Relaxed structures: RbK4AuSb2

In RbK4AuSb2, every Sb atom was replaced by P, As or Bi. Each began in the structure of RbK4AuSb2, and the atoms and the lattice relaxed within its symmetry.

RbK4AuSb2 (R-3m), relaxed in r2SCAN (our DFT code):
{"group": "R-3m", "cell": {"a": 5.97, "c": 29.077}, "sites": [["Au", "3b", 0, 0, 0.5], ["K", "6c", 0, 0, 0.1334], ["K", "6c", 0, 0, 0.2827], ["Rb", "3a", 0, 0, 0], ["Sb", "6c", 0, 0, 0.4089]]}

RbK4AuSb2 (R-3m), relaxed in MS1 (VASP):
{"group": "R-3m", "cell": {"a": 6.044, "c": 29.219}, "sites": [["Au", "3b", 0, 0, 0.5], ["K", "6c", 0, 0, 0.1335], ["K", "6c", 0, 0, 0.282], ["Rb", "3a", 0, 0, 0], ["Sb", "6c", 0, 0, 0.41]]}

RbK4AuSb2 (R-3m), relaxed in vdW-DF-cx (SIESTA):
{"group": "R-3m", "cell": {"a": 5.944, "c": 28.932}, "sites": [["Au", "3b", 0, 0, 0.5], ["K", "6c", 0, 0, 0.1338], ["K", "6c", 0, 0, 0.2815], ["Rb", "3a", 0, 0, 0], ["Sb", "6c", 0, 0, 0.4073]]}

RbK4AuP2 (R-3m), relaxed in PBEsol (our DFT code):
{"group": "R-3m", "cell": {"a": 5.592, "c": 26.48}, "sites": [["Au", "3b", 0, 0, 0.5], ["K", "6c", 0, 0, 0.1315], ["K", "6c", 0, 0, 0.2819], ["P", "6c", 0, 0, 0.41], ["Rb", "3a", 0, 0, 0]]}

RbK4AuP2 (R-3m), relaxed in MS1 (VASP):
{"group": "R-3m", "cell": {"a": 5.688, "c": 26.934}, "sites": [["Au", "3b", 0, 0, 0.5], ["K", "6c", 0, 0, 0.1317], ["K", "6c", 0, 0, 0.2813], ["P", "6c", 0, 0, 0.4108], ["Rb", "3a", 0, 0, 0]]}

RbK4AuP2 (R-3m), relaxed in vdW-DF-cx (SIESTA):
{"group": "R-3m", "cell": {"a": 5.615, "c": 26.573}, "sites": [["Au", "3b", 0, 0, 0.5], ["K", "6c", 0, 0, 0.1321], ["K", "6c", 0, 0, 0.2811], ["P", "6c", 0, 0, 0.409], ["Rb", "3a", 0, 0, 0]]}

RbK4AuAs2 (R-3m), relaxed in r2SCAN (our DFT code):
{"group": "R-3m", "cell": {"a": 5.723, "c": 27.454}, "sites": [["As", "6c", 0, 0, 0.4091], ["Au", "3b", 0, 0, 0.5], ["K", "6c", 0, 0, 0.1321], ["K", "6c", 0, 0, 0.2821], ["Rb", "3a", 0, 0, 0]]}

RbK4AuAs2 (R-3m), relaxed in MS1 (VASP):
{"group": "R-3m", "cell": {"a": 5.794, "c": 27.661}, "sites": [["As", "6c", 0, 0, 0.4102], ["Au", "3b", 0, 0, 0.5], ["K", "6c", 0, 0, 0.1324], ["K", "6c", 0, 0, 0.2809], ["Rb", "3a", 0, 0, 0]]}

RbK4AuAs2 (R-3m), relaxed in vdW-DF-cx (SIESTA):
{"group": "R-3m", "cell": {"a": 5.713, "c": 27.367}, "sites": [["As", "6c", 0, 0, 0.4077], ["Au", "3b", 0, 0, 0.5], ["K", "6c", 0, 0, 0.1325], ["K", "6c", 0, 0, 0.2811], ["Rb", "3a", 0, 0, 0]]}

RbK4AuBi2 (R-3m), relaxed in PBEsol (our DFT code):
{"group": "R-3m", "cell": {"a": 6.015, "c": 29.345}, "sites": [["Au", "3b", 0, 0, 0.5], ["Bi", "6c", 0, 0, 0.4075], ["K", "6c", 0, 0, 0.1336], ["K", "6c", 0, 0, 0.2809], ["Rb", "3a", 0, 0, 0]]}

RbK4AuBi2 (R-3m), relaxed in MS1 (VASP):
{"group": "R-3m", "cell": {"a": 6.134, "c": 29.761}, "sites": [["Au", "3b", 0, 0, 0.5], ["Bi", "6c", 0, 0, 0.4089], ["K", "6c", 0, 0, 0.1343], ["K", "6c", 0, 0, 0.2808], ["Rb", "3a", 0, 0, 0]]}

RbK4AuBi2 (R-3m), relaxed in vdW-DF-cx (SIESTA):
{"group": "R-3m", "cell": {"a": 6.028, "c": 29.509}, "sites": [["Au", "3b", 0, 0, 0.5], ["Bi", "6c", 0, 0, 0.4061], ["K", "6c", 0, 0, 0.134], ["K", "6c", 0, 0, 0.2805], ["Rb", "3a", 0, 0, 0]]}

RbK4AuAs2 (R-3m), held on the lattice of RbK4AuSb2, relaxed in r2SCAN (our DFT code):
{"group": "R-3m", "cell": {"a": 5.97, "c": 29.077}, "sites": [["As", "6c", 0, 0, 0.4131], ["Au", "3b", 0, 0, 0.5], ["K", "6c", 0, 0, 0.1317], ["K", "6c", 0, 0, 0.2779], ["Rb", "3a", 0, 0, 0]]}

RbK4AuAs2 (R-3m), held on the lattice of RbK4AuSb2, relaxed in PBEsol (our DFT code):
{"group": "R-3m", "cell": {"a": 5.922, "c": 28.758}, "sites": [["As", "6c", 0, 0, 0.4129], ["Au", "3b", 0, 0, 0.5], ["K", "6c", 0, 0, 0.1317], ["K", "6c", 0, 0, 0.2774], ["Rb", "3a", 0, 0, 0]]}

RbK4AuAs2 (R-3m), held on the lattice of RbK4AuSb2, relaxed in MS1 (VASP):
{"group": "R-3m", "cell": {"a": 6.044, "c": 29.223}, "sites": [["As", "6c", 0, 0, 0.4143], ["Au", "3b", 0, 0, 0.5], ["K", "6c", 0, 0, 0.1321], ["K", "6c", 0, 0, 0.2759], ["Rb", "3a", 0, 0, 0]]}

RbK4AuAs2 (R-3m), held on the lattice of RbK4AuSb2, relaxed in vdW-DF-cx (SIESTA):
{"group": "R-3m", "cell": {"a": 5.944, "c": 28.938}, "sites": [["As", "6c", 0, 0, 0.4113], ["Au", "3b", 0, 0, 0.5], ["K", "6c", 0, 0, 0.1321], ["K", "6c", 0, 0, 0.2781], ["Rb", "3a", 0, 0, 0]]}
